Relaxed structures: In2PSb

Films of In2PSb with (110) faces were cut to different thicknesses. Each has the bulk's composition, and bare surfaces. The in-plane lattice was held at the bulk's, and all atoms relaxed.

In2PSb (I-42d), relaxed in r2SCAN+D3(BJ):
{"group": "I-42d", "cell": {"a": 6.205, "c": 12.319}, "sites": [["In", "8d", 0.2165, 0.75, 0.625], ["P", "4b", 0, 0, 0.5], ["Sb", "4a", 0, 0, 0]]}

The (110) surface of In2PSb (I-42d), 4.4 Å film, relaxed in HSE06:
8
Lattice="7.5896 -0.0031 0 -2.4746 7.1749 0 0 0 15.4905" pbc="T T F"
Sb -1.054 3.46 6.153
P 1.513 7.033 6.594
In 6.123 0.96 7.4
In 1.132 4.685 7.436
In 2.328 0.962 8.09
In 4.927 4.683 8.054
P -2.281 7.035 8.896
Sb 2.741 3.458 9.338

The (110) surface of In2PSb (I-42d), 4.4 Å film, relaxed in PBEsol:
8
Lattice="7.556 0 0 -2.4607 7.1441 0 0 0 15.4905" pbc="T T F"
Sb -1.04 3.441 6.147
P 1.512 7.002 6.58
In 6.092 0.963 7.416
In 1.122 4.669 7.456
In 4.9 4.669 8.034
In 2.314 0.963 8.075
P -2.266 7.002 8.91
Sb 2.738 3.441 9.343

The (110) surface of In2PSb (I-42d), 4.4 Å film, relaxed in r2SCAN:
8
Lattice="7.6005 -0.0049 0 -2.4798 7.1846 0 0 0 15.4905" pbc="T T F"
Sb -1.054 3.463 6.149
P 1.517 7.04 6.596
In 6.13 0.962 7.405
In 1.128 4.691 7.444
In 4.929 4.689 8.047
In 2.33 0.965 8.086
P -2.284 7.042 8.894
Sb 2.746 3.461 9.342

The (110) surface of In2PSb (I-42d), 4.4 Å film, relaxed in r2SCAN+D3(BJ):
8
Lattice="7.5623 -0.0039 0 -2.4665 7.1488 0 0 0 15.4905" pbc="T T F"
Sb -1.051 3.448 6.136
P 1.507 7.007 6.582
In 6.103 0.958 7.401
In 1.126 4.665 7.441
In 4.907 4.663 8.049
In 2.322 0.96 8.09
P -2.274 7.009 8.909
Sb 2.73 3.446 9.355

The (110) surface of In2PSb (I-42d), 6.6 Å film, relaxed in HSE06:
12
Lattice="7.5896 -0.0031 0 -2.4746 7.1749 0 0 0 17.6842" pbc="T T F"
Sb 6.263 3.601 6.254
P 3.827 0.009 6.546
In 1.133 4.718 6.953
In 6.133 0.907 7.109
In 2.687 0.626 8.793
Sb 2.75 3.449 8.842
P -2.3 7.051 8.842
In 5.398 4.427 8.891
In 6.254 1.077 10.575
In 1.023 4.564 10.731
P 6.353 3.55 11.138
Sb 3.75 0.078 11.431

The (110) surface of In2PSb (I-42d), 6.6 Å film, relaxed in PBEsol:
12
Lattice="7.556 0 0 -2.4607 7.1441 0 0 0 17.6842" pbc="T T F"
Sb 6.222 3.591 6.27
P 3.8 0.016 6.523
In 1.124 4.702 6.975
In 6.096 0.904 7.132
In 2.691 0.606 8.779
Sb 2.752 3.426 8.842
P -2.276 7.012 8.842
In 5.399 4.402 8.905
In 6.225 1.086 10.552
In 1.016 4.551 10.709
P 6.317 3.546 11.161
Sb 3.726 0.092 11.414

The (110) surface of In2PSb (I-42d), 6.6 Å film, relaxed in r2SCAN:
12
Lattice="7.6005 -0.0049 0 -2.4798 7.1846 0 0 0 17.6842" pbc="T T F"
Sb 6.271 3.605 6.239
P 3.832 0.013 6.55
In 1.131 4.727 6.95
In 6.144 0.911 7.109
In 2.696 0.624 8.803
Sb 2.751 3.454 8.842
P -2.301 7.057 8.842
In 5.408 4.428 8.881
In 6.26 1.074 10.575
In 1.02 4.571 10.734
P 6.357 3.552 11.134
Sb 3.755 0.076 11.446

The (110) surface of In2PSb (I-42d), 6.6 Å film, relaxed in r2SCAN+D3(BJ):
12
Lattice="7.5623 -0.0039 0 -2.4665 7.1488 0 0 0 17.6842" pbc="T T F"
Sb 6.233 3.592 6.233
P 3.808 0.018 6.547
In 1.128 4.701 6.946
In 6.118 0.907 7.107
In 2.688 0.617 8.805
Sb 2.738 3.437 8.842
P -2.288 7.021 8.842
In 5.388 4.402 8.879
In 6.231 1.065 10.577
In 1.019 4.547 10.738
P 6.319 3.538 11.137
Sb 3.73 0.082 11.451

The (110) surface of In2PSb (I-42d), 8.8 Å film, relaxed in HSE06:
16
Lattice="7.5896 -0.0031 0 -2.4746 7.1749 0 0 0 19.878" pbc="T T F"
Sb 6.265 3.601 6.299
P 3.838 0.001 6.431
In 1.105 4.762 7.069
In 6.051 0.94 7.243
In 2.558 0.725 8.529
In 5.341 4.48 8.84
P -2.347 7.089 8.879
Sb 2.682 3.499 8.964
Sb 1.445 7.087 10.914
In 6.578 0.893 11.038
P -1.11 3.501 10.999
In 1.32 4.313 11.349
In 4.814 4.527 12.635
In 2.342 1.175 12.809
P 2.6 3.589 13.447
Sb 7.502 0.014 13.579

The (110) surface of In2PSb (I-42d), 8.8 Å film, relaxed in PBEsol:
16
Lattice="7.556 0 0 -2.4607 7.1441 0 0 0 19.878" pbc="T T F"
Sb 6.228 3.596 6.323
P 3.819 0 6.41
In 1.097 4.747 7.112
In 6.007 0.943 7.272
In 2.551 0.719 8.507
In 5.333 4.464 8.863
P -2.326 7.055 8.875
Sb 2.68 3.48 8.996
Sb 1.45 7.052 10.882
In 6.563 0.892 11.015
P -1.095 3.483 11.003
In 1.321 4.292 11.371
In 4.776 4.515 12.606
In 2.328 1.175 12.766
P 2.588 3.572 13.468
Sb 7.459 0.023 13.555

The (110) surface of In2PSb (I-42d), 8.8 Å film, relaxed in r2SCAN:
16
Lattice="7.6005 -0.0049 0 -2.4798 7.1846 0 0 0 19.878" pbc="T T F"
Sb 6.269 3.607 6.294
P 3.843 0.002 6.425
In 1.103 4.769 7.065
In 6.058 0.941 7.242
In 2.564 0.723 8.528
In 5.35 4.483 8.842
P -2.35 7.096 8.875
Sb 2.685 3.503 8.96
Sb 1.445 7.095 10.918
In 6.59 0.891 11.036
P -1.11 3.504 11.003
In 1.324 4.316 11.35
In 4.818 4.534 12.636
In 2.343 1.177 12.813
P 2.603 3.594 13.453
Sb 7.509 0.014 13.584

The (110) surface of In2PSb (I-42d), 8.8 Å film, relaxed in r2SCAN+D3(BJ):
16
Lattice="7.5623 -0.0039 0 -2.4665 7.1488 0 0 0 19.878" pbc="T T F"
Sb 6.232 3.594 6.292
P 3.821 0.003 6.417
In 1.101 4.742 7.07
In 6.028 0.938 7.244
In 2.553 0.719 8.521
In 5.328 4.46 8.842
P -2.337 7.062 8.879
Sb 2.672 3.485 8.971
Sb 1.439 7.06 10.907
In 6.561 0.885 11.036
P -1.104 3.487 10.999
In 1.32 4.293 11.357
In 4.795 4.513 12.634
In 2.334 1.168 12.808
P 2.588 3.577 13.461
Sb 7.465 0.02 13.585
